Y5Bi4Se (I4/m)

The starting structure is a calculated one from the Alexandria database (agm003659410).

Method
The geometry is from r2SCAN (our DFT code, 500 eV cutoff) under symmetry constraints. Values from PBEsol (our DFT code) and the machine-learned potential SevenNet-l3i5 follow a separate relaxation.

Computing times, on virtual CPUs of a shared AMD EPYC server
Method | k-points | One run
r2SCAN (our DFT code) | 6×6×6 | 80 s on 1 CPU
r2SCAN (VASP) | 6×6×6 | not given
PBEsol (our DFT code) | 6×6×6 | 56 s on 1 CPU
r2SCAN+SOC (our DFT code) | 6×6×6 | 2.1 min on 2 CPUs
HSE06 (our DFT code) | 6×6×6 | 2 min on 12 CPUs
SevenNet-l3i5 | n/a | under 1 s on 1 CPU
One run is the wall time to compute the 10-atom cell from scratch, at fixed geometry with those k-points, plus any analysis of its bands, orbitals and charges, which differs between methods.

The density of states is a broadened average over interpolated bands, and can be 20% or more from the value at the Fermi level itself.

Structure
The crystal is tetragonal (I4/m). Its primitive cell in POSCAR format:
Y5Bi4Se
1.0
4.911 -4.911 -3.1196
-4.911 4.911 -3.1196
4.911 4.911 3.1196
Se Y Bi
1 5 4
Direct
0.5 0.5 0
0 0 0
0.4007 0.2087 0.6093
0.5993 0.7913 0.3906
0.2087 0.5993 0.808
0.7913 0.4007 0.192
0.6993 0.0965 0.7957
0.3007 0.9035 0.2043
0.0965 0.3007 0.3972
0.9035 0.6993 0.6028

Stability
At 0 K, PBEsol finds no imaginary vibration at the zone centre.

Properties
Property | r2SCAN | PBEsol | SevenNet-l3i5
Formation energy (eV/atom) | −1.313 | −1.132 | −1.055
Volume per atom (Å³) | 30.10 | 28.92 | 30.40
Bulk modulus (GPa) | n/a | 63 | 50
Density of states at E_F (states/eV per atom) | 0.23 | 0.25 | n/a
Shear modulus (GPa) | n/a | 36 | 23
Debye temperature from elasticity (K) | n/a | 233 | 188
Highest phonon at Γ (cm⁻¹) | n/a | 166 | 138

It has no band gap in r2SCAN, and the states at the Fermi level are mainly Y d. It has none in HSE06 either.